Relaxed structures: ScZnGaAl

One point defect at a time was put into ScZnGaAl: Sc-on-Al antisite; Al-on-Ga antisite; C interstitial. The perfect cell has 32 atoms. Its lattice was held, and the atoms relaxed.

ScZnGaAl (Pmmm), relaxed in SG4 (VASP):
{"group": "Pmmm", "cell": {"a": 3.988, "b": 4.021, "c": 4.075}, "sites": [["Al", "1g", 0, 0.5, 0.5], ["Ga", "1f", 0.5, 0.5, 0], ["Sc", "1a", 0, 0, 0], ["Zn", "1d", 0.5, 0, 0.5]]}

A neutral Sc-on-Al antisite in ScZnGaAl (Pmmm), 32-atom cell, relaxed in r2SCAN (our DFT code):
{"group": "Fmmm", "cell": {"a": 8.19, "b": 16.006, "c": 16.172}, "sites": [["Al", "4a", 0, 0, 0], ["Al", "8c", 0, 0.25, 0.25], ["Al", "8h", 0, 0.2484, 0.5], ["Al", "8i", 0, 0, 0.2557], ["Ga", "16k", 0.25, 0.127, 0.25], ["Ga", "16o", 0.2459, 0.1246, 0], ["Sc", "4b", 0, 0, 0.5], ["Sc", "16j", 0.25, 0.25, 0.1242], ["Sc", "16n", 0.2385, 0, 0.1288], ["Zn", "16m", 0, 0.1255, 0.3726], ["Zn", "16m", 0, 0.1271, 0.1245]]}

A neutral Sc-on-Al antisite in ScZnGaAl (Pmmm), 32-atom cell, relaxed in PBEsol (our DFT code):
{"group": "Fmmm", "cell": {"a": 8.145, "b": 15.921, "c": 16.055}, "sites": [["Al", "4a", 0, 0, 0], ["Al", "8c", 0, 0.25, 0.25], ["Al", "8h", 0, 0.2488, 0.5], ["Al", "8i", 0, 0, 0.2553], ["Ga", "16k", 0.25, 0.1269, 0.25], ["Ga", "16o", 0.2466, 0.1245, 0], ["Sc", "4b", 0, 0, 0.5], ["Sc", "16j", 0.25, 0.25, 0.1242], ["Sc", "16n", 0.2391, 0, 0.1286], ["Zn", "16m", 0, 0.1255, 0.373], ["Zn", "16m", 0, 0.1269, 0.1247]]}

A neutral Sc-on-Al antisite in ScZnGaAl (Pmmm), 32-atom cell, relaxed in SG4 (VASP):
{"group": "Fmmm", "cell": {"a": 8.15, "b": 15.954, "c": 16.083}, "sites": [["Al", "4b", 0, 0, 0.5], ["Al", "8c", 0, 0.25, 0.25], ["Al", "8h", 0, 0.2486, 0], ["Al", "8i", 0, 0, 0.2447], ["Ga", "16k", 0.25, 0.1269, 0.25], ["Ga", "16o", 0.2463, 0.1246, 0.5], ["Sc", "4a", 0, 0, 0], ["Sc", "16j", 0.25, 0.25, 0.1242], ["Sc", "16n", 0.2391, 0, 0.3714], ["Zn", "16m", 0, 0.1255, 0.1271], ["Zn", "16m", 0, 0.127, 0.3753]]}

A neutral Al-on-Ga antisite in ScZnGaAl (Pmmm), 32-atom cell, relaxed in r2SCAN (our DFT code):
{"group": "Fmmm", "cell": {"a": 8.19, "b": 16.006, "c": 16.172}, "sites": [["Al", "4a", 0, 0, 0], ["Al", "16k", 0.25, 0.1247, 0.25], ["Al", "16o", 0.2489, 0.1249, 0], ["Ga", "4b", 0, 0, 0.5], ["Ga", "8c", 0, 0.25, 0.25], ["Ga", "8h", 0, 0.2495, 0.5], ["Ga", "8i", 0, 0, 0.2501], ["Sc", "16m", 0, 0.1248, 0.3749], ["Sc", "16m", 0, 0.1259, 0.1256], ["Zn", "16j", 0.25, 0.25, 0.1251], ["Zn", "16n", 0.2471, 0, 0.1237]]}

A neutral Al-on-Ga antisite in ScZnGaAl (Pmmm), 32-atom cell, relaxed in PBEsol (our DFT code):
{"group": "Fmmm", "cell": {"a": 8.145, "b": 15.921, "c": 16.055}, "sites": [["Al", "4a", 0, 0, 0], ["Al", "16k", 0.25, 0.1248, 0.25], ["Al", "16o", 0.2492, 0.1251, 0], ["Ga", "4b", 0, 0, 0.5], ["Ga", "8c", 0, 0.25, 0.25], ["Ga", "8h", 0, 0.2495, 0.5], ["Ga", "8i", 0, 0, 0.2501], ["Sc", "16m", 0, 0.1248, 0.3749], ["Sc", "16m", 0, 0.1259, 0.1256], ["Zn", "16j", 0.25, 0.25, 0.1251], ["Zn", "16n", 0.2475, 0, 0.1239]]}

A neutral Al-on-Ga antisite in ScZnGaAl (Pmmm), 32-atom cell, relaxed in SG4 (VASP):
{"group": "Fmmm", "cell": {"a": 8.15, "b": 15.954, "c": 16.083}, "sites": [["Al", "4b", 0, 0, 0.5], ["Al", "16k", 0.25, 0.1248, 0.25], ["Al", "16o", 0.2492, 0.1251, 0.5], ["Ga", "4a", 0, 0, 0], ["Ga", "8c", 0, 0.25, 0.25], ["Ga", "8h", 0, 0.2495, 0], ["Ga", "8i", 0, 0, 0.2499], ["Sc", "16m", 0, 0.1248, 0.1251], ["Sc", "16m", 0, 0.1259, 0.3744], ["Zn", "16j", 0.25, 0.25, 0.1251], ["Zn", "16n", 0.2477, 0, 0.376]]}

A neutral C interstitial in ScZnGaAl (Pmmm), 32-atom cell, relaxed in r2SCAN (our DFT code):
{"group": "Fmmm", "cell": {"a": 8.19, "b": 16.006, "c": 16.172}, "sites": [["Al", "8i", 0, 0, 0.1241], ["Al", "8i", 0, 0, 0.371], ["Al", "16m", 0, 0.2475, 0.1262], ["C", "4a", 0, 0, 0], ["Ga", "32p", 0.2435, 0.1263, 0.3736], ["Sc", "8d", 0.25, 0, 0.25], ["Sc", "8e", 0.25, 0.25, 0], ["Sc", "8f", 0.25, 0.25, 0.25], ["Sc", "8g", 0.2397, 0, 0.5], ["Zn", "8h", 0, 0.1281, 0.5], ["Zn", "8h", 0, 0.1311, 0], ["Zn", "16m", 0, 0.1257, 0.2476]]}

A neutral C interstitial in ScZnGaAl (Pmmm), 32-atom cell, relaxed in PBEsol (our DFT code):
{"group": "Fmmm", "cell": {"a": 8.145, "b": 15.921, "c": 16.055}, "sites": [["Al", "8i", 0, 0, 0.1288], ["Al", "8i", 0, 0, 0.375], ["Al", "16m", 0, 0.2477, 0.3738], ["C", "4b", 0, 0, 0.5], ["Ga", "32p", 0.2441, 0.1261, 0.1263], ["Sc", "8d", 0.25, 0, 0.25], ["Sc", "8e", 0.25, 0.25, 0], ["Sc", "8f", 0.25, 0.25, 0.25], ["Sc", "8g", 0.2397, 0, 0], ["Zn", "8h", 0, 0.128, 0], ["Zn", "8h", 0, 0.1308, 0.5], ["Zn", "16m", 0, 0.1257, 0.2522]]}

A neutral C interstitial in ScZnGaAl (Pmmm), 32-atom cell, relaxed in SG4 (VASP):
{"group": "Fmmm", "cell": {"a": 8.15, "b": 15.954, "c": 16.083}, "sites": [["Al", "8i", 0, 0, 0.1288], ["Al", "8i", 0, 0, 0.3753], ["Al", "16m", 0, 0.2478, 0.3739], ["C", "4b", 0, 0, 0.5], ["Ga", "32p", 0.2443, 0.1261, 0.1263], ["Sc", "8d", 0.25, 0, 0.25], ["Sc", "8e", 0.25, 0.25, 0], ["Sc", "8f", 0.25, 0.25, 0.25], ["Sc", "8g", 0.2396, 0, 0], ["Zn", "8h", 0, 0.128, 0], ["Zn", "8h", 0, 0.1306, 0.5], ["Zn", "16m", 0, 0.1256, 0.2523]]}
